Relaxed structures: W2Mo5C7

The amount of Si in W2Mo5C7 was varied, by putting it in place of one C atom (site 2 of 4) in cells of 42 and 14 atoms. In each cell the atoms and the lattice relaxed.

W2Mo5C7 (P-6m2), relaxed in LDA (VASP):
{"group": "P-6m2", "cell": {"a": 2.882, "c": 19.611}, "sites": [["C", "1d", "1/3", "2/3", 0.5], ["C", "2h", "1/3", "2/3", 0.0712], ["C", "2h", "1/3", "2/3", 0.2137], ["C", "2h", "1/3", "2/3", 0.3575], ["Mo", "1a", 0, 0, 0], ["Mo", "2g", 0, 0, 0.1424], ["Mo", "2g", 0, 0, 0.4288], ["W", "2g", 0, 0, 0.2856]]}

Si substituting for C (site 2 of 4) in W2Mo5C7 (P-6m2), 4.76% Si, relaxed in r2SCAN (our DFT code):
{"group": "P31m", "cell": {"a": 5.075, "c": 19.94}, "sites": [["C", "1a", 0, 0, 0.0737], ["C", "1a", 0, 0, 0.215], ["C", "1a", 0, 0, 0.3563], ["C", "1a", 0, 0, 0.4976], ["C", "1a", 0, 0, 0.6404], ["C", "1a", 0, 0, 0.9309], ["C", "2b", "1/3", "2/3", 0.0737], ["C", "2b", "1/3", "2/3", 0.2149], ["C", "2b", "1/3", "2/3", 0.3563], ["C", "2b", "1/3", "2/3", 0.4977], ["C", "2b", "1/3", "2/3", 0.638], ["C", "2b", "1/3", "2/3", 0.7853], ["C", "2b", "1/3", "2/3", 0.9339], ["Mo", "3c", 0, 0.6446, 0.8618], ["Mo", "3c", 0, 0.6666, 0.4271], ["Mo", "3c", 0, 0.6666, 0.144], ["Mo", "3c", 0, 0.6681, 0.5682], ["Mo", "3c", 0, 0.6682, 0.0029], ["Si", "1a", 0, 0, 0.788], ["W", "3c", 0, 0.6492, 0.7098], ["W", "3c", 0, 0.6666, 0.2856]]}

Si substituting for C (site 2 of 4) in W2Mo5C7 (P-6m2), 4.76% Si, relaxed in PBEsol (our DFT code):
{"group": "P31m", "cell": {"a": 5.043, "c": 19.867}, "sites": [["C", "1a", 0, 0, 0.0737], ["C", "1a", 0, 0, 0.2148], ["C", "1a", 0, 0, 0.3564], ["C", "1a", 0, 0, 0.4975], ["C", "1a", 0, 0, 0.6404], ["C", "1a", 0, 0, 0.9307], ["C", "2b", "1/3", "2/3", 0.0736], ["C", "2b", "1/3", "2/3", 0.2147], ["C", "2b", "1/3", "2/3", 0.3564], ["C", "2b", "1/3", "2/3", 0.4977], ["C", "2b", "1/3", "2/3", 0.6377], ["C", "2b", "1/3", "2/3", 0.7856], ["C", "2b", "1/3", "2/3", 0.9341], ["Mo", "3c", 0, 0.644, 0.8621], ["Mo", "3c", 0, 0.6666, 0.4271], ["Mo", "3c", 0, 0.6666, 0.144], ["Mo", "3c", 0, 0.6681, 0.5681], ["Mo", "3c", 0, 0.6683, 0.003], ["Si", "1a", 0, 0, 0.7882], ["W", "3c", 0, 0.649, 0.7097], ["W", "3c", 0, 0.6666, 0.2856]]}

Si substituting for C (site 2 of 4) in W2Mo5C7 (P-6m2), 4.76% Si, relaxed in r2SCAN+SOC (our DFT code):
{"group": "P31m", "cell": {"a": 5.074, "c": 19.937}, "sites": [["C", "1a", 0, 0, 0.0692], ["C", "1a", 0, 0, 0.3596], ["C", "1a", 0, 0, 0.5024], ["C", "1a", 0, 0, 0.6437], ["C", "1a", 0, 0, 0.785], ["C", "1a", 0, 0, 0.9263], ["C", "2b", "1/3", "2/3", 0.0661], ["C", "2b", "1/3", "2/3", 0.2147], ["C", "2b", "1/3", "2/3", 0.3619], ["C", "2b", "1/3", "2/3", 0.5023], ["C", "2b", "1/3", "2/3", 0.6437], ["C", "2b", "1/3", "2/3", 0.7851], ["C", "2b", "1/3", "2/3", 0.9263], ["Mo", "3c", 0, 0.3318, 0.9971], ["Mo", "3c", 0, 0.332, 0.4318], ["Mo", "3c", 0, 0.3334, 0.856], ["Mo", "3c", 0, 0.3334, 0.5729], ["Mo", "3c", 0, 0.3555, 0.1383], ["Si", "1a", 0, 0, 0.212], ["W", "3c", 0, 0.3334, 0.7144], ["W", "3c", 0, 0.3508, 0.2901]]}

Si substituting for C (site 2 of 4) in W2Mo5C7 (P-6m2), 4.76% Si, relaxed in HSE06 (our DFT code):
{"group": "P31m", "cell": {"a": 5.04, "c": 19.842}, "sites": [["C", "1a", 0, 0, 0.0692], ["C", "1a", 0, 0, 0.3598], ["C", "1a", 0, 0, 0.5025], ["C", "1a", 0, 0, 0.6434], ["C", "1a", 0, 0, 0.7854], ["C", "1a", 0, 0, 0.9263], ["C", "2b", "1/3", "2/3", 0.0659], ["C", "2b", "1/3", "2/3", 0.2142], ["C", "2b", "1/3", "2/3", 0.3623], ["C", "2b", "1/3", "2/3", 0.5023], ["C", "2b", "1/3", "2/3", 0.6434], ["C", "2b", "1/3", "2/3", 0.7855], ["C", "2b", "1/3", "2/3", 0.9264], ["Mo", "3c", 0, 0.3318, 0.9971], ["Mo", "3c", 0, 0.332, 0.4319], ["Mo", "3c", 0, 0.3334, 0.8561], ["Mo", "3c", 0, 0.3334, 0.5728], ["Mo", "3c", 0, 0.3557, 0.138], ["Si", "1a", 0, 0, 0.2115], ["W", "3c", 0, 0.3333, 0.7145], ["W", "3c", 0, 0.3505, 0.2902]]}

Si substituting for C (site 2 of 4) in W2Mo5C7 (P-6m2), 14.3% Si, relaxed in r2SCAN (our DFT code):
14
Lattice="2.9255 0 0 -1.4627 2.5335 0 0 0 20.7073" pbc="T T T"
C 0 1.689 1.153
Mo 0 0 2.539
Si 0 1.689 4.411
W 0 0 6.337
C 0 1.689 7.717
Mo 0 0 9.153
C 0 1.689 10.548
Mo 0 0 11.972
C 0 1.689 13.381
W 0 0 14.795
C 0 1.689 16.206
Mo 0 0 17.618
C 0 1.689 19.037
Mo 0 0 20.438

Si substituting for C (site 2 of 4) in W2Mo5C7 (P-6m2), 14.3% Si, relaxed in PBEsol (our DFT code):
14
Lattice="2.9065 0 0 -1.4533 2.5171 0 0 0 20.6528" pbc="T T T"
C 0 1.678 1.139
Mo 0 0 2.516
Si 0 1.678 4.398
W 0 0 6.333
C 0 1.678 7.712
Mo 0 0 9.137
C 0 1.678 10.528
Mo 0 0 11.943
C 0 1.678 13.345
W 0 0 14.756
C 0 1.678 16.166
Mo 0 0 17.569
C 0 1.678 18.981
Mo 0 0 20.376

Si substituting for C (site 2 of 4) in W2Mo5C7 (P-6m2), 14.3% Si, relaxed in LDA (VASP):
14
Lattice="2.8955 0 0 -1.4478 2.5076 0 0 0 20.5694" pbc="T T T"
C 0 1.672 1.134
Mo 0 0 2.506
Si 0 1.672 4.377
W 0 0 6.304
C 0 1.672 7.684
Mo 0 0 9.099
C 0 1.672 10.485
Mo 0 0 11.893
C 0 1.672 13.287
W 0 0 14.697
C 0 1.672 16.105
Mo 0 0 17.5
C 0 1.672 18.905
Mo 0 0 20.295

Si substituting for C (site 2 of 4) in W2Mo5C7 (P-6m2), 14.3% Si, relaxed in r2SCAN+SOC (our DFT code):
14
Lattice="2.9248 0 0 -1.4624 2.533 0 0 0 20.7098" pbc="T T T"
C 0 1.689 1.152
Mo 0 0 2.538
Si 0 1.689 4.412
W 0 0 6.339
C 0 1.689 7.719
Mo 0 0 9.155
C 0 1.689 10.55
Mo 0 0 11.974
C 0 1.689 13.383
W 0 0 14.796
C 0 1.689 16.208
Mo 0 0 17.619
C 0 1.689 19.038
Mo 0 0 20.439

Si substituting for C (site 2 of 4) in W2Mo5C7 (P-6m2), 14.3% Si, relaxed in HSE06 (our DFT code):
14
Lattice="2.9065 0 0 -1.4532 2.5171 0 0 0 20.6102" pbc="T T T"
C 0 1.678 1.147
Mo 0 0 2.519
Si 0 1.678 4.38
W 0 0 6.313
C 0 1.678 7.687
Mo 0 0 9.115
C 0 1.678 10.497
Mo 0 0 11.916
C 0 1.678 13.312
W 0 0 14.726
C 0 1.678 16.138
Mo 0 0 17.536
C 0 1.678 18.95
Mo 0 0 20.339
